OsBC (P63mc)

The starting structure is that of ReB2 (P6_3/mmc), with half of the B replaced by C and Re replaced by Os in one ordered arrangement.

The geometry is from PBE (GPAW, 550 eV cutoff) under symmetry constraints. Values from the machine-learned potential PET-OMat-S and LDA (Quantum ESPRESSO) follow a separate relaxation.

Computing times, on virtual CPUs of a shared server
Method | k-points | One run
PBE (GPAW) | 16×16×5 | 64 s on 2 CPUs
LDA (Quantum ESPRESSO) | 16×16×5 | not given
LAK (VASP) | 16×16×5 | not given
PET-OMat-S | n/a | under 1 s on 1 CPU
One run is the wall time to compute the 6-atom cell from scratch, at fixed geometry with those k-points, plus any analysis of its bands, orbitals and charges, which differs between methods.

A machine-learned potential finds that this structure, once disturbed, distorts and gains at least 215 meV per atom. The density of states is a broadened average over interpolated bands, and can be 20% or more from the value at the Fermi level itself. The formation energy's elemental references include diamond-cubic C.

{"space_group": "P63mc (No. 186)", "abc_angstrom": [2.762, 2.762, 8.005], "angles": [90, 90, 120], "sites": [["B", "2b", 0.6667, 0.3333, 0.0255], ["C", "2b", 0.6667, 0.3333, 0.4779], ["Os", "2b", 0.3333, 0.6667, 0.2466]]}

At 0 K, PET-OMat-S finds it unstable, with imaginary vibration at the zone centre (down to 147i cm⁻¹). In PBE it is unstable against its elements.

Property | Method and value
Formation energy (eV/atom) | PBE gives 0.490, PET-OMat-S gives 0.509, LDA gives 0.492
Volume per atom (Å³) | PBE gives 8.82, PET-OMat-S gives 8.80, LDA gives 8.48
Density of states at E_F (states/eV per atom) | PBE gives 0.49, LDA gives 0.44

It has no band gap in PBE, and the states at the Fermi level are mainly Os d.